Relaxed structures: MgZn2WN4

In MgZn2WN4, every Zn atom was replaced by Cu, Cd or Hg. Each began in the structure of MgZn2WN4, and the atoms and the lattice relaxed within its symmetry.

MgZn2WN4 (I-42m), relaxed in PBEsol (VASP):
{"group": "I-42m", "cell": {"a": 4.699, "c": 8.926}, "sites": [["Mg", "2a", 0, 0, 0], ["N", "8i", 0.2311, 0.2311, 0.6205], ["W", "2b", 0, 0, 0.5], ["Zn", "4d", 0, 0.5, 0.25]]}

MgZn2WN4 (I-42m), relaxed in WC (SIESTA):
{"group": "I-42m", "cell": {"a": 4.734, "c": 8.91}, "sites": [["Mg", "2a", 0, 0, 0], ["N", "8i", 0.2304, 0.2304, 0.6207], ["W", "2b", 0, 0, 0.5], ["Zn", "4d", 0, 0.5, 0.25]]}

MgCu2WN4 (I-42m), relaxed in PBEsol (VASP):
{"group": "I-42m", "cell": {"a": 4.643, "c": 8.781}, "sites": [["Cu", "4d", 0, 0.5, 0.25], ["Mg", "2a", 0, 0, 0], ["N", "8i", 0.2326, 0.2326, 0.6247], ["W", "2b", 0, 0, 0.5]]}

MgCu2WN4 (I-42m), relaxed in WC (SIESTA):
{"group": "I-42m", "cell": {"a": 4.718, "c": 8.614}, "sites": [["Cu", "4d", 0, 0.5, 0.25], ["Mg", "2a", 0, 0, 0], ["N", "8i", 0.2311, 0.2311, 0.6257], ["W", "2b", 0, 0, 0.5]]}

MgCd2WN4 (I-42m), relaxed in PBEsol (VASP):
{"group": "I-42m", "cell": {"a": 4.833, "c": 9.833}, "sites": [["Cd", "4d", 0, 0.5, 0.25], ["Mg", "2a", 0, 0, 0], ["N", "8i", 0.2299, 0.2299, 0.6048], ["W", "2b", 0, 0, 0.5]]}

MgCd2WN4 (I-42m), relaxed in WC (SIESTA):
{"group": "I-42m", "cell": {"a": 4.86, "c": 9.835}, "sites": [["Cd", "4d", 0, 0.5, 0.25], ["Mg", "2a", 0, 0, 0], ["N", "8i", 0.2292, 0.2292, 0.6051], ["W", "2b", 0, 0, 0.5]]}

MgHg2WN4 (I-42m), relaxed in PBEsol (VASP):
{"group": "I-42m", "cell": {"a": 4.863, "c": 10.008}, "sites": [["Hg", "4d", 0, 0.5, 0.25], ["Mg", "2a", 0, 0, 0], ["N", "8i", 0.2308, 0.2308, 0.6007], ["W", "2b", 0, 0, 0.5]]}

MgHg2WN4 (I-42m), relaxed in WC (SIESTA):
{"group": "I-42m", "cell": {"a": 4.892, "c": 9.986}, "sites": [["Hg", "4d", 0, 0.5, 0.25], ["Mg", "2a", 0, 0, 0], ["N", "8i", 0.2302, 0.2302, 0.6011], ["W", "2b", 0, 0, 0.5]]}

MgCd2WN4 (I-42m), held on the lattice of MgZn2WN4, relaxed in r2SCAN (VASP):
{"group": "I-42m", "cell": {"a": 4.702, "c": 8.984}, "sites": [["Cd", "4d", 0, 0.5, 0.25], ["Mg", "2a", 0, 0, 0], ["N", "8i", 0.2377, 0.2377, 0.6046], ["W", "2b", 0, 0, 0.5]]}

MgCd2WN4 (I-42m), held on the lattice of MgZn2WN4, relaxed in PBEsol (VASP):
{"group": "I-42m", "cell": {"a": 4.698, "c": 8.926}, "sites": [["Cd", "4d", 0, 0.5, 0.25], ["Mg", "2a", 0, 0, 0], ["N", "8i", 0.2377, 0.2377, 0.6056], ["W", "2b", 0, 0, 0.5]]}

MgCd2WN4 (I-42m), held on the lattice of MgZn2WN4, relaxed in WC (SIESTA):
{"group": "I-42m", "cell": {"a": 4.734, "c": 8.91}, "sites": [["Cd", "4d", 0, 0.5, 0.25], ["Mg", "2a", 0, 0, 0], ["N", "8i", 0.237, 0.237, 0.6058], ["W", "2b", 0, 0, 0.5]]}
